Relaxed structures: WNiRu3

In WNiRu3, every Ni atom was replaced by Co or Cu. Each began in the structure of WNiRu3, and the atoms and the lattice relaxed within its symmetry.

WNiRu3 (Cm), relaxed in vdW-DF3-opt1 (Quantum ESPRESSO):
{"group": "Cm", "cell": {"a": 8.393, "b": 3.763, "c": 5.95, "beta": 134.55}, "sites": [["Ni", "2a", 0.3031, 0.5, 0.4053], ["Ru", "2a", 0.0919, 0.5, 0.7822], ["Ru", "2a", 0.2044, 0, 0.602], ["Ru", "2a", 0.3954, 0, 0.2021], ["W", "2a", 0.0051, 0, 0.0084]]}

WCoRu3 (Cm), relaxed in PBEsol (VASP):
{"group": "Cm", "cell": {"a": 8.38, "b": 3.742, "c": 5.934, "beta": 134.79}, "sites": [["Co", "2a", 0.3039, 0.5, 0.404], ["Ru", "2a", 0.0932, 0.5, 0.787], ["Ru", "2a", 0.1992, 0, 0.5967], ["Ru", "2a", 0.3979, 0, 0.2068], ["W", "2a", 0.0058, 0, 0.0055]]}

WCoRu3 (Cm), relaxed in vdW-DF3-opt1 (Quantum ESPRESSO):
{"group": "Cm", "cell": {"a": 8.399, "b": 3.753, "c": 5.946, "beta": 134.77}, "sites": [["Co", "2a", 0.3038, 0.5, 0.404], ["Ru", "2a", 0.0933, 0.5, 0.7875], ["Ru", "2a", 0.1992, 0, 0.5962], ["Ru", "2a", 0.3977, 0, 0.2068], ["W", "2a", 0.006, 0, 0.0055]]}

WCuRu3 (Cm), relaxed in PBEsol (VASP):
{"group": "Cm", "cell": {"a": 8.367, "b": 3.774, "c": 5.959, "beta": 134.08}, "sites": [["Cu", "2a", 0.3034, 0.5, 0.4051], ["Ru", "2a", 0.0904, 0.5, 0.7769], ["Ru", "2a", 0.2092, 0, 0.6087], ["Ru", "2a", 0.3944, 0, 0.1966], ["W", "2a", 0.0027, 0, 0.0128]]}

WCuRu3 (Cm), relaxed in vdW-DF3-opt1 (Quantum ESPRESSO):
{"group": "Cm", "cell": {"a": 8.388, "b": 3.782, "c": 5.973, "beta": 134.07}, "sites": [["Cu", "2a", 0.3033, 0.5, 0.4052], ["Ru", "2a", 0.0904, 0.5, 0.777], ["Ru", "2a", 0.2093, 0, 0.6083], ["Ru", "2a", 0.3941, 0, 0.1965], ["W", "2a", 0.0028, 0, 0.013]]}
